Relaxed structures: In5Al2Sb7

One point defect at a time was put into In5Al2Sb7: Sb-on-In antisite (site 2 of 3); In vacancy (site 3 of 3). The perfect cell has 42 atoms. Its lattice was held, and the atoms relaxed.

A neutral Sb-on-In antisite (site 2 of 3) in In5Al2Sb7 (P1), 42-atom cell, relaxed in r2SCAN:
42
Lattice="5.7555 -3.2225 10.0743 -1.4423 6.4456 10.0765 -7.1972 -9.6676 0.0016" pbc="T T T"
In -4.329 -5.529 1.437
Sb -6.56 -7.085 2.193
Al -1.435 -2.303 2.905
Sb -3.534 -3.826 3.544
In -5.78 -8.736 4.355
Sb -0.717 -0.814 5.026
In -2.86 -5.53 5.694
In -2.865 0.913 5.725
Sb -5.1 -7.044 6.525
Sb 2.088 -3.819 6.518
Al -7.2 -5.528 7.18
Al 0.001 -2.275 7.152
Sb -2.102 -3.778 7.774
Sb -2.079 -10.317 7.877
Sb -2.057 2.581 7.867
In -4.319 -8.767 8.629
In -4.329 -2.279 8.66
Sb 0.788 -7.274 9.191
Sb -6.498 -3.986 9.259
Sb 0.681 -0.759 9.25
In -1.441 -11.984 10.077
Sb -1.449 -5.533 10.07
In -1.445 0.924 10.078
Sb 3.618 -3.984 10.899
Sb -3.573 -0.749 10.909
Sb -3.68 -7.29 10.955
In -5.803 -5.516 11.533
In 1.445 -2.282 11.508
Sb -0.824 2.58 12.287
Sb -0.779 -3.794 12.372
Al -2.862 -8.776 13.015
Al -2.881 -2.281 12.988
Sb -4.968 -3.817 13.633
Sb 2.229 -0.603 13.644
In -0.023 0.924 14.435
In -0.017 -5.546 14.462
Sb -2.165 -7.273 15.126
Sb -2.16 -0.819 15.11
In -4.301 -5.521 15.791
Sb 0.64 -3.831 16.601
Al -1.468 -2.329 17.214
In 1.479 0.932 18.699

A neutral Sb-on-In antisite (site 2 of 3) in In5Al2Sb7 (P1), 42-atom cell, relaxed in PBEsol:
42
Lattice="5.7317 -3.2031 10.0271 -1.4322 6.4062 10.0267 -7.1645 -9.6097 -0.0002" pbc="T T T"
In -4.316 -5.489 1.438
Sb -6.525 -7.053 2.181
Al -1.422 -2.291 2.895
Sb -3.515 -3.803 3.536
In -5.756 -8.69 4.337
Sb -0.716 -0.811 5.01
In -2.841 -5.512 5.662
Sb -5.075 -7.005 6.49
Sb 2.083 -3.797 6.487
Al -7.169 -5.496 7.145
Al 0.006 -2.262 7.128
Sb -2.093 -3.767 7.738
Sb -2.072 -10.265 7.839
Sb -2.054 2.563 7.827
In -4.294 -8.715 8.58
In -4.308 -2.266 8.617
Sb 0.777 -7.22 9.155
Sb -6.466 -3.961 9.213
Sb 0.682 -0.745 9.213
In -1.432 -11.917 10.028
Sb -1.44 -5.496 10.022
In -1.438 0.923 10.027
Sb 3.606 -3.961 10.849
Sb -3.56 -0.732 10.846
Sb -3.649 -7.239 10.89
In 1.444 -2.269 11.448
In -5.77 -5.481 11.472
Sb -0.808 2.56 12.226
Sb -0.764 -3.78 12.309
Al -2.835 -8.721 12.949
Al -2.867 -2.27 12.909
Sb -4.945 -3.795 13.563
Sb 2.223 -0.595 13.571
In -0.013 -5.516 14.401
In -0.016 0.918 14.366
Sb -2.138 -0.82 15.025
Sb -2.153 -7.226 15.054
In -4.28 -5.488 15.708
In 2.881 -2.292 15.716
Sb 0.645 -3.803 16.523
Al -1.466 -2.315 17.131
In 1.476 0.931 18.612

A neutral In vacancy (site 3 of 3) in In5Al2Sb7 (P1), 42-atom cell, relaxed in r2SCAN:
41
Lattice="5.7555 -3.2225 10.0743 -1.4423 6.4456 10.0765 -7.1972 -9.6676 0.0016" pbc="T T T"
In -4.33 -5.519 1.438
Sb -6.558 -7.079 2.256
Al -1.433 -2.314 2.901
Sb -3.532 -3.862 3.604
In -5.735 -8.719 4.453
Sb -0.722 -0.822 5.029
In -2.938 -5.618 5.8
Sb 2.082 -3.797 6.514
Sb -5.037 -7.306 6.845
Al -7.146 -5.609 7.153
Al 0.001 -2.238 7.215
Sb -2.064 -3.869 7.89
Sb -2.086 2.587 7.869
Sb -2.294 -10.093 8.017
In 2.893 -5.491 8.634
In -4.31 -2.316 8.64
Sb 0.905 -0.54 9.106
Sb 0.706 -7.193 9.249
Sb -6.524 -3.986 9.236
In -1.384 0.862 10.028
In -1.464 -11.911 10.056
In -1.5 -5.593 10.082
Sb -3.62 -7.411 10.622
Sb 3.61 -3.955 10.907
Sb -3.568 -0.76 10.899
In 1.409 -2.198 11.375
In -5.706 -5.61 11.454
Sb -0.795 -3.855 12.226
Sb -0.81 2.578 12.239
Al -2.895 -8.68 12.908
Al -2.868 -2.32 12.982
Sb -4.963 -3.873 13.629
Sb 2.221 -0.594 13.594
In -0.022 -5.506 14.412
In -0.03 0.933 14.42
Sb -2.156 -7.256 15.129
Sb -2.17 -0.828 15.129
In 2.884 -2.292 15.776
In -4.276 -5.439 15.918
Sb 0.621 -3.824 16.607
Al -1.523 -2.33 17.285

A neutral In vacancy (site 3 of 3) in In5Al2Sb7 (P1), 42-atom cell, relaxed in PBEsol:
41
Lattice="5.7317 -3.2031 10.0271 -1.4322 6.4062 10.0267 -7.1645 -9.6097 -0.0002" pbc="T T T"
In -4.309 -5.49 1.427
Sb -6.527 -7.041 2.25
Al -1.428 -2.301 2.891
Sb -3.518 -3.847 3.595
In -5.691 -8.653 4.454
Sb -0.711 -0.808 5.015
In -2.936 -5.594 5.783
Sb 2.078 -3.768 6.485
Sb -4.968 -7.325 6.889
Al -7.079 -5.6 7.1
Al 0.019 -2.198 7.211
Sb -2.066 2.568 7.836
Sb -2.043 -3.845 7.855
Sb -2.381 -9.974 8.005
In 2.881 -5.458 8.596
In -4.289 -2.308 8.594
Sb 1.007 -0.462 9.046
Sb 0.697 -7.152 9.204
Sb -6.502 -3.962 9.182
In -1.466 -11.817 9.988
In -1.523 -5.585 10.034
In -1.344 0.838 9.97
Sb -3.643 -7.43 10.486
Sb -3.536 -0.75 10.837
Sb 3.594 -3.92 10.856
In 1.39 -2.173 11.301
In -5.662 -5.584 11.383
Sb -0.788 -3.837 12.15
Sb -0.795 2.562 12.171
Al -2.886 -8.611 12.817
Al -2.854 -2.309 12.918
Sb 2.217 -0.594 13.523
Sb -4.94 -3.863 13.564
In -0.021 -5.471 14.336
In -0.025 0.927 14.348
Sb -2.145 -7.215 15.051
Sb -2.158 -0.819 15.059
In 2.866 -2.279 15.703
In -4.237 -5.398 15.86
Sb 0.609 -3.8 16.53
Al -1.549 -2.333 17.209
